ZrGaGe2 (I4/mmm)

This crystal was derived from ZrGaAl2 (I4/mmm) by replacing Al by Tl, then replacing Tl by Ge.

Method
Structure relaxed by r2SCAN in our DFT code. Relaxed separately: the hybrid HSE06 (our DFT code), PBEsol (our DFT code) and the machine-learned potential PET-OMAD-S.

Computing times, on virtual CPUs of a shared Intel Xeon server
Method | k-points | One run
r2SCAN (our DFT code) | 9×9×9 | 62 s on 1 CPU
PBEsol (our DFT code) | 9×9×9 | 56 s on 1 CPU
r2SCAN (our DFT code, second run) | 9×9×9 | 30 s on 1 CPU
TM (VASP) | 9×9×9 | not given
HSE06 (our DFT code) | 7×7×7 | 90 s on 2 CPUs
PET-OMAD-S | n/a | under 1 s on 1 CPU
One run is the wall time to compute the 4-atom cell from scratch, at fixed geometry with those k-points, plus any analysis of its bands, orbitals and charges, which differs between methods.

The Fermi velocity is from interpolated bands, which at times puts it 10 to 20% too low. HSE06 tends to make a metal's bands too wide and its moments too large, so a GGA is often nearer to measurement. The density of states is a broadened average over interpolated bands, and can be 20% or more from the value at the Fermi level itself.

Structure
The crystal is tetragonal (I4/mmm). Its primitive cell in POSCAR format:
ZrGaGe2
1.0
-4.0298 0 0
0 4.0298 0
2.0149 -2.0149 -4.379
Ge Ga Zr
2 1 1
Direct
0.75 0.25 0.5
0.25 0.75 0.5
0.5 0.5 0
0 0 0

Properties
Property | r2SCAN | HSE06 | PBEsol | PET-OMAD-S
Formation energy (eV/atom) | −0.266 | −0.300 | −0.383 | −0.425
Volume per atom (Å³) | 17.78 | 17.68 | 17.38 | 17.14
Bulk modulus (GPa) | n/a | n/a | 104 | 105
Density of states at E_F (states/eV per atom) | 0.55 | 0.48 | 0.54 | n/a
Highest phonon at Γ (cm⁻¹) | 203 | 214 | 204 | 228
Mean Fermi velocity (10⁵ m/s) | 5.1 | 5.7 | 4.8 | n/a

It has no band gap in r2SCAN, and the states at the Fermi level are mainly Zr d and Ge p. It has none in HSE06 either.

Stability
At 0 K, r2SCAN finds no imaginary vibration at the zone centre.